Relaxed structures: ScGaN2

Films of ScGaN2 with (010) faces were cut to different thicknesses. Each has the bulk's composition, and bare surfaces. Indices refer to the conventional cell of the ordered crystal (Pmc21). On the hexagonal axes of the simpler crystal in which Ga and Sc aren't told apart, (010) is of the type {10-10}. The in-plane lattice was held at the bulk's, and all atoms relaxed.

The (010) surface of ScGaN2 (Pmc21), 5.9 Å film, relaxed in PBEsol (Quantum ESPRESSO):
8
Lattice="5.1008 0 0 0 3.3516 0 0 0 16.8701" pbc="T T F"
N 0.564 0 6.557
Sc 2.573 0 6.593
Ga 0.036 1.676 7.404
N 3.152 1.676 7.55
N 0.602 1.676 9.32
Ga 2.587 1.676 9.466
Sc 0.022 0 10.277
N 3.114 0 10.313

The (010) surface of ScGaN2 (Pmc21), 11.8 Å film, relaxed in PBEsol (Quantum ESPRESSO):
16
Lattice="5.1008 0 0 0 3.3516 0 0 0 22.7915" pbc="T T F"
N 0.584 0 6.551
Sc 2.589 0 6.586
Ga 0.063 1.676 7.426
N 3.164 1.676 7.564
N 0.605 1.676 9.313
Ga 2.545 1.676 9.425
Sc 0.058 0 10.35
N 3.041 0 10.366
N 0.491 0 12.425
Sc 2.609 0 12.441
Ga 5.095 1.676 13.366
N 3.156 1.676 13.479
N 0.614 1.676 15.228
Ga 2.613 1.676 15.366
Sc 0.038 0 16.205
N 3.135 0 16.241

The (010) surface of ScGaN2 (Pmc21), 17.8 Å film, relaxed in PBEsol (Quantum ESPRESSO):
24
Lattice="5.1008 0 0 0 3.3516 0 0 0 28.7128" pbc="T T F"
N 0.591 0 6.551
Sc 2.595 0 6.587
Ga 0.07 1.676 7.427
N 3.17 1.676 7.565
N 0.611 1.676 9.313
Ga 2.549 1.676 9.426
Sc 0.065 0 10.353
N 3.045 0 10.369
N 0.496 0 12.422
Sc 2.613 0 12.439
Ga 0.008 1.676 13.385
N 3.161 1.676 13.49
N 0.61 1.676 15.223
Ga 2.559 1.676 15.328
Sc 0.063 0 16.274
N 3.047 0 16.291
N 0.495 0 18.344
Sc 2.615 0 18.36
Ga 5.1 1.676 19.287
N 3.162 1.676 19.4
N 0.62 1.676 21.148
Ga 2.62 1.676 21.286
Sc 0.045 0 22.126
N 3.141 0 22.162
